Tetragonal CsRb2ReO4 from first principles

CsRb2ReO4 was derived from CsRb2ReO4 (I-4) by rearranging the Rb and Cs atoms into a pattern of space group P-421m.

Method
PBEsol: plane-wave DFT (Quantum ESPRESSO), gave the structure
HSE06: hybrid DFT (VASP), at the PBEsol geometry
SevenNet-0: machine-learned potential, relaxed for itself
r2SCAN: meta-GGA DFT (GPAW), relaxed for itself

Computing times, on virtual CPUs of a shared Intel Xeon server
Method | k-points | One run
PBEsol (Quantum ESPRESSO) | 4×4×3 | 3.1 min on 8 CPUs
r2SCAN (GPAW) | 4×4×3 | not given
B1WC (VASP) | 2×2×2 | not given
HSE06 (VASP) | 2×2×2 | not given
SevenNet-0 | n/a | under 1 s on 1 CPU
One run is the wall time to compute the 16-atom cell from scratch, at fixed geometry with those k-points, plus any analysis of its bands, orbitals and charges, which differs between methods.

A machine-learned potential finds that this structure, once disturbed, distorts and gains at least 11 meV per atom. Spin-orbit coupling is left out of the properties listed below, though the crystal holds Re.

Structure
data_CsRb2ReO4
_symmetry_space_group_name_H-M 'P-421m'
_symmetry_Int_Tables_number 113
_cell_length_a 6.469
_cell_length_b 6.469
_cell_length_c 8.261
_cell_angle_alpha 90
_cell_angle_beta 90
_cell_angle_gamma 90
loop_
_atom_site_label
_atom_site_fract_x
_atom_site_fract_y
_atom_site_fract_z
O1 0.3062 0.1938 0.3145
O2 0.6943 0.1943 0.2148
Rb1 0 0 0.5
Cs1 0 0 0
Rb2 0 0.5 0.2699
Re1 0.5 0 0.2637

Cs has 4 O at 2.94 Å; Rb has 4 O at 2.80 to 2.83 Å; Re has 4 O at 1.82 Å.

Stability
At 0 K, SevenNet-0 finds it unstable, with imaginary vibration at the zone centre (down to 48i cm⁻¹). In PBEsol another ordering, of space group I-42m, lies 3 meV/atom lower.

Properties
Band gap (eV): PBEsol gives 1.96, HSE06 gives 3.33, r2SCAN gives 2.40
Formation energy (eV/atom): PBEsol gives −1.687, SevenNet-0 gives −1.577, r2SCAN gives −1.814
Volume per atom (Å³): PBEsol gives 21.61, SevenNet-0 gives 24.17, r2SCAN gives 22.20

In PBEsol the gap is indirect; the valence edge is mainly Re d and O p; the conduction edge is mainly Re d and O p.